Relaxed structures: CaAgBi

In CaAgBi, one Ag atom in 8 was replaced by Mg, Cd or Pt. All runs used one cell of 24 atoms, in which the atoms and the lattice relaxed.

Mg substituting for Ag in CaAgBi (Cmc21), 1 in 8, relaxed in r2SCAN:
24
Lattice="-4.8866 -0.0007 -7.7526 4.8866 -0.0007 -7.7526 4.8866 -8.493 -0.0007" pbc="T T T"
Ca 4.834 -8.463 -11.598
Ca 2.443 -4.317 -11.594
Ag 7.33 -7.092 -10.207
Ag -0.015 -2.817 -10.201
Ag 4.902 -2.817 -10.201
Ag 2.443 -7.104 -10.071
Bi 0.001 -5.645 -9.486
Bi 4.886 -5.645 -9.486
Bi 2.443 -1.432 -9.496
Bi -2.443 -1.43 -9.336
Ca 5.002 -8.423 -7.794
Ca 9.658 -8.423 -7.794
Ca 7.33 -4.376 -7.785
Ca 2.443 -4.237 -7.755
Ag 2.443 -1.416 -6.351
Ag 0.003 -5.655 -6.31
Ag 4.884 -5.655 -6.31
Mg -2.443 -1.419 -6.202
Bi 2.443 -7.095 -5.592
Bi 7.33 -7.087 -5.571
Bi 0 -2.823 -5.573
Bi 4.887 -2.823 -5.573
Ca 2.443 -4.262 -3.882
Ca 4.94 -8.462 -3.846

Mg substituting for Ag in CaAgBi (Cmc21), 1 in 8, relaxed in PBEsol:
24
Lattice="-4.8503 -0.0007 -7.58 4.8503 -0.0007 -7.58 4.8503 -8.4316 -0.0007" pbc="T T T"
Ca 4.797 -8.405 -11.345
Ca 2.425 -4.284 -11.339
Ag 7.275 -7.038 -9.972
Ag -0.014 -2.8 -9.966
Ag 4.864 -2.8 -9.966
Ag 2.425 -7.049 -9.866
Bi 0.002 -5.606 -9.272
Bi 4.849 -5.606 -9.272
Bi 2.425 -1.419 -9.296
Bi -2.425 -1.417 -9.146
Ca 4.946 -8.377 -7.623
Ca 9.605 -8.377 -7.623
Ca 7.275 -4.318 -7.61
Ca 2.425 -4.204 -7.582
Ag -0.005 -5.622 -6.179
Ag 4.855 -5.622 -6.179
Ag 2.425 -1.394 -6.201
Mg -2.425 -1.405 -6.009
Bi 2.425 -7.017 -5.466
Bi 0.018 -2.818 -5.458
Bi 4.832 -2.818 -5.458
Bi 7.275 -7.033 -5.45
Ca 4.904 -8.405 -3.765
Ca 2.425 -4.226 -3.784

Cd substituting for Ag in CaAgBi (Cmc21), 1 in 8, relaxed in r2SCAN:
24
Lattice="-4.863 -0.0014 -7.7878 4.863 -0.0014 -7.7878 4.863 -8.5273 -0.0014" pbc="T T T"
Ca 4.853 -8.526 -11.675
Ca 2.431 -4.319 -11.659
Ag 2.431 -7.13 -10.2
Ag 7.294 -7.123 -10.239
Ag 0.007 -2.844 -10.238
Ag 4.855 -2.844 -10.238
Bi 0.003 -5.675 -9.498
Bi 4.86 -5.675 -9.498
Bi -2.431 -1.426 -9.471
Bi 2.431 -1.422 -9.494
Ca 4.913 -8.475 -7.818
Ca 9.676 -8.475 -7.818
Ca 2.431 -4.256 -7.781
Ca 7.294 -4.314 -7.8
Ag -0.013 -5.686 -6.365
Ag 4.876 -5.686 -6.365
Ag 2.431 -1.405 -6.392
Cd -2.431 -1.391 -6.278
Bi 2.431 -7.056 -5.585
Bi 7.294 -7.124 -5.578
Bi 0.031 -2.877 -5.577
Bi 4.832 -2.877 -5.577
Ca 4.873 -8.524 -3.887
Ca 2.431 -4.283 -3.846

Cd substituting for Ag in CaAgBi (Cmc21), 1 in 8, relaxed in PBEsol:
24
Lattice="-4.8193 -0.0012 -7.6104 4.8193 -0.0012 -7.6104 4.8193 -8.471 -0.0012" pbc="T T T"
Ca 2.41 -4.287 -11.396
Ca -0.012 -0.007 -11.408
Ag 2.41 -7.082 -9.973
Ag 7.229 -7.078 -9.992
Ag 0.006 -2.833 -9.991
Ag 4.813 -2.833 -9.991
Bi 0.004 -5.64 -9.288
Bi 4.816 -5.64 -9.288
Bi -2.41 -1.415 -9.275
Bi 2.41 -1.413 -9.295
Ca 4.867 -8.424 -7.637
Ca 9.591 -8.424 -7.637
Ca 7.229 -4.271 -7.621
Ca 2.41 -4.214 -7.607
Ag -0.013 -5.646 -6.219
Ag 4.832 -5.646 -6.219
Ag 2.41 -1.386 -6.222
Cd -2.41 -1.381 -6.121
Bi 7.229 -7.07 -5.461
Bi 2.41 -7.002 -5.46
Bi 0.038 -2.861 -5.458
Bi 4.781 -2.861 -5.458
Ca 2.41 -4.258 -3.755
Ca 0.012 -0.006 -3.798

Pt substituting for Ag in CaAgBi (Cmc21), 1 in 8, relaxed in r2SCAN:
24
Lattice="-4.8267 0.0023 -7.7979 4.8267 0.0023 -7.7979 4.8267 -8.3638 0.0025" pbc="T T T"
Ca 0.045 -0.019 -15.541
Ca 2.413 -4.135 -11.703
Ca 0.05 -0.015 -11.693
Ag 2.413 -6.972 -10.31
Ag -0.01 -2.79 -10.273
Ag 4.836 -2.79 -10.273
Ag 7.24 -6.961 -10.24
Bi 0.003 -5.577 -9.474
Bi 4.824 -5.577 -9.474
Bi -2.413 -1.39 -9.465
Bi 2.413 -1.393 -9.458
Ca 2.413 -4.181 -7.791
Ca -2.413 -4.125 -7.75
Ca -0.045 -0.021 -7.743
Pt -2.413 -1.387 -6.507
Ag 0.02 -5.558 -6.325
Ag 4.807 -5.558 -6.325
Ag 2.413 -1.417 -6.319
Bi 2.413 -7.036 -5.616
Bi 7.24 -6.969 -5.571
Bi -0.06 -2.749 -5.607
Bi 4.887 -2.749 -5.607
Ca 2.413 -4.194 -3.915
Ca -0.05 -0.017 -3.895

Pt substituting for Ag in CaAgBi (Cmc21), 1 in 8, relaxed in PBEsol:
24
Lattice="-4.7859 0.0006 -7.6559 4.7859 0.0006 -7.6559 4.7859 -8.2927 0.0006" pbc="T T T"
Ca 2.393 -4.104 -11.493
Ca 0.044 -0.018 -11.485
Ag 2.393 -6.914 -10.113
Ag 7.179 -6.904 -10.06
Ag -0.008 -2.769 -10.08
Ag 4.794 -2.769 -10.08
Bi 0.002 -5.532 -9.304
Bi 4.783 -5.532 -9.304
Bi -2.393 -1.38 -9.293
Bi 2.393 -1.381 -9.288
Ca 2.393 -4.147 -7.652
Ca -2.393 -4.097 -7.614
Ca -4.744 -0.02 -7.608
Ca -0.042 -0.02 -7.608
Pt -2.393 -1.378 -6.358
Ag 0.018 -5.514 -6.212
Ag 4.768 -5.514 -6.212
Ag 2.393 -1.403 -6.208
Bi 2.393 -6.972 -5.513
Bi 7.179 -6.91 -5.477
Bi -0.055 -2.73 -5.507
Bi 4.841 -2.73 -5.507
Ca 2.393 -4.154 -3.849
Ca -0.044 -0.019 -3.829
